Relaxed structures: Sn4Ge2Se3Te3

In Sn4Ge2Se3Te3 at 4 GPa, every Ge atom was replaced by Cd or Pb. Each began in the structure of Sn4Ge2Se3Te3, and the atoms and the lattice relaxed at 4 GPa within its symmetry.

Sn4Ge2Se3Te3 (P2/m), at 4 GPa, relaxed in LDA (CP2K):
{"group": "P2/m", "cell": {"a": 7.144, "b": 4.091, "c": 10.212, "beta": 90.28}, "sites": [["Ge", "1c", 0, 0, 0.5], ["Ge", "1h", 0.5, 0.5, 0.5], ["Se", "1e", 0.5, 0.5, 0], ["Se", "2n", 0.1661, 0.5, 0.3475], ["Sn", "2m", 0.334, 0, 0.1743], ["Sn", "2n", 0.167, 0.5, 0.8258], ["Te", "1a", 0, 0, 0], ["Te", "2m", 0.3326, 0, 0.6511]]}

Sn4Cd2Se3Te3 (P2/m), at 4 GPa, relaxed in LDA (CP2K):
{"group": "P2/m", "cell": {"a": 7.222, "b": 4.196, "c": 10.029, "beta": 90.05}, "sites": [["Cd", "1c", 0, 0, 0.5], ["Cd", "1h", 0.5, 0.5, 0.5], ["Se", "1e", 0.5, 0.5, 0], ["Se", "2n", 0.1617, 0.5, 0.6657], ["Sn", "2m", 0.3343, 0, 0.8281], ["Sn", "2n", 0.168, 0.5, 0.1701], ["Te", "1a", 0, 0, 0], ["Te", "2m", 0.3272, 0, 0.3516]]}

Sn4Pb2Se3Te3 (P2/m), at 4 GPa, relaxed in LDA (CP2K):
{"group": "P2/m", "cell": {"a": 7.327, "b": 4.234, "c": 10.389, "beta": 90.06}, "sites": [["Pb", "1c", 0, 0, 0.5], ["Pb", "1h", 0.5, 0.5, 0.5], ["Se", "1e", 0.5, 0.5, 0], ["Se", "2n", 0.1664, 0.5, 0.327], ["Sn", "2m", 0.3334, 0, 0.1642], ["Sn", "2n", 0.1663, 0.5, 0.8357], ["Te", "1a", 0, 0, 0], ["Te", "2m", 0.3333, 0, 0.672]]}
